Relaxed structures: CsLiBr2

One point defect at a time was put into CsLiBr2: Li vacancy; Br vacancy (6-fold site). The perfect cell has 32 atoms. Its lattice was held, and the atoms relaxed.

A neutral Li vacancy in CsLiBr2 (P4/nmm), 32-atom cell, spin-polarized, relaxed in PBE (VASP):
{"group": "I4mm", "cell": {"a": 10.457, "c": 20.249}, "sites": [["Br", "2a", 0, 0, 0.1794], ["Br", "2a", 0, 0, 0.6695], ["Br", "4b", 0, 0.5, 0.1646], ["Br", "8c", 0.2498, 0.2498, 0.3334], ["Br", "8d", 0, 0.2449, 0.5009], ["Br", "8d", 0, 0.2628, 0.9958], ["Cs", "2a", 0, 0, 0.3522], ["Cs", "2a", 0, 0, 0.8557], ["Cs", "4b", 0, 0.5, 0.3454], ["Cs", "8c", 0.2435, 0.2435, 0.1517], ["Li", "2a", 0, 0, 0.5476], ["Li", "4b", 0, 0.5, 0.041], ["Li", "8c", 0.2462, 0.2462, 0.956]]}

A neutral Br vacancy (6-fold site) in CsLiBr2 (P4/nmm), 32-atom cell, spin-polarized, relaxed in PBE (VASP):
{"group": "I4mm", "cell": {"a": 10.457, "c": 20.249}, "sites": [["Br", "2a", 0, 0, 0.084], ["Br", "4b", 0, 0.5, 0.0838], ["Br", "8c", 0.2497, 0.2497, 0.4162], ["Br", "8d", 0, 0.2494, 0.7493], ["Br", "8d", 0, 0.2503, 0.2502], ["Cs", "2a", 0, 0, 0.4024], ["Cs", "2a", 0, 0, 0.9014], ["Cs", "4b", 0, 0.5, 0.4014], ["Cs", "8c", 0.2495, 0.2495, 0.5988], ["Li", "2a", 0, 0, 0.2083], ["Li", "2a", 0, 0, 0.708], ["Li", "4b", 0, 0.5, 0.2081], ["Li", "8c", 0.2497, 0.2497, 0.2918]]}
